Crystal record: Sb4SSe3Te2 (R3m)

The starting structure is that of Sb2Te3 (R-3m), with 1/2 of the Te replaced by Se and 1/6 of the Te replaced by S in one ordered arrangement.

How was it computed?
Our DFT code relaxed the cell in r2SCAN+D3(BJ), with our DFT code's soft PAW datasets, plane waves to 500 eV, Gaussian smearing of 0.1 eV. A copy was also relaxed with the hybrid HSE06+D3(BJ) (our DFT code).

Computing times, on virtual CPUs of a shared AMD EPYC server
Method | k-points | One run
r2SCAN+D3(BJ) (our DFT code) | 9×9×9 | 2.7 min on 2 CPUs
r2SCAN+D4 (VASP) | 9×9×9 | not given
DD-RSH-CAM+SOC (our DFT code) | 5×5×5 | 4.3 min on 16 CPUs
HSE06+D3(BJ) (our DFT code) | 9×9×9 | 2 min on 16 CPUs
One run is the wall time to compute the 10-atom cell from scratch, at fixed geometry with those k-points, plus any analysis of its bands, orbitals and charges, which differs between methods. One run of DD-RSH-CAM+SOC (our DFT code) leaves out the run for its permittivity.

Spin-orbit coupling is left out of the properties listed below, though the crystal holds Sb and Te. The formation energy's elemental references include the S8 molecule. HSE06+D3(BJ) (our DFT code): In tests on layered crystals, this functional made a layer's own lattice about 1% too small, and put the layers about 3% too close.

Where are the atoms?
The crystal is trigonal (R3m). Its primitive cell in JSON:
{"lattice_angstrom": [[2.0457, 3.5433, 0.0], [-2.0457, 3.5433, 0.0], [0.0, -2.3622, 19.53]], "species": ["S", "Se", "Se", "Se", "Sb", "Sb", "Sb", "Sb", "Te", "Te"], "fractional": [[0.3908, 0.3908, 0.1723], [0.6054, 0.6054, 0.816], [0.8922, 0.8922, 0.6766], [0.502, 0.502, 0.5061], [0.7017, 0.7017, 0.1051], [0.8036, 0.8036, 0.4108], [0.1998, 0.1998, 0.5994], [0.2977, 0.2977, 0.8931], [0.0001, 0.0001, 0.0003], [0.1067, 0.1067, 0.3202]]}

What does the calculation predict?
Property | Method and value
Band gap (eV) | r2SCAN+D3(BJ) gives 0.47, HSE06+D3(BJ) gives 0.46
Formation energy (eV/atom) | r2SCAN+D3(BJ) gives −0.212, HSE06+D3(BJ) gives −0.210
Volume per atom (Å³) | r2SCAN+D3(BJ) gives 28.31, HSE06+D3(BJ) gives 26.54
Harmonic-mean electron mass (m_e) | r2SCAN+D3(BJ) gives 0.158, HSE06+D3(BJ) gives 0.275

What is known of its stability?
At 0 K, r2SCAN+D3(BJ) finds no imaginary vibration at the zone centre.